Crystal record: Ba2TiMoS6 (P-3m1)

This crystal was modelled from Ba2TiVS6 (P-3m1; itself made from BaTiS3 by substitution) by replacing V by Mo.

How was it computed?
PBEsol: plane-wave DFT (VASP), gave the structure
MACE-MPA-0: machine-learned potential, relaxed for itself
r2SCAN: meta-GGA DFT (VASP), at the PBEsol geometry

Computing times, on virtual CPUs of a shared server
Method | k-points | One run
PBEsol (VASP) | 5×5×5 | 4.4 min on 2 CPUs
r2SCAN (VASP) | 5×5×5 | 7 min on 4 CPUs
MACE-MPA-0 | n/a | under 1 s on 1 CPU
One run is the wall time to compute the 10-atom cell from scratch, at fixed geometry with those k-points, plus any analysis of its bands, orbitals and charges, which differs between methods.

The density of states is a broadened average over interpolated bands, and can be 20% or more from the value at the Fermi level itself. The formation energy's elemental references include the S8 molecule. The spins were started parallel, and another order may lie lower.

Where are the atoms?
The crystal is trigonal (P-3m1). Its primitive cell in extended XYZ format, in Å:
10
Lattice="6.704 0 0 -3.352 5.8058 0 0 0 5.5928" pbc="T T T"
S 4.991 0.989 4.205
S 1.639 4.817 1.388
S 0 1.978 1.388
S 3.352 3.828 4.205
S -1.639 4.817 1.388
S 1.713 0.989 4.205
Ti 0 0 2.796
Mo 0 0 0
Ba 0 3.871 4.218
Ba 3.352 1.935 1.375

What is known of its stability?
At 0 K, MACE-MPA-0 finds it unstable, with imaginary vibration at the zone centre (down to 61i cm⁻¹).

What does the calculation predict?
Formation energy (eV/atom): PBEsol gives −1.484, MACE-MPA-0 gives −1.423
Spin moment per atom (μB): PBEsol gives 0.03, r2SCAN gives 0.08
Volume per atom (Å³): PBEsol gives 21.77, MACE-MPA-0 gives 23.15
Density of states at E_F (states/eV per atom): PBEsol gives 0.44, r2SCAN gives 0.37

It has no band gap in PBEsol, and the states at the Fermi level are mainly Mo d and S p.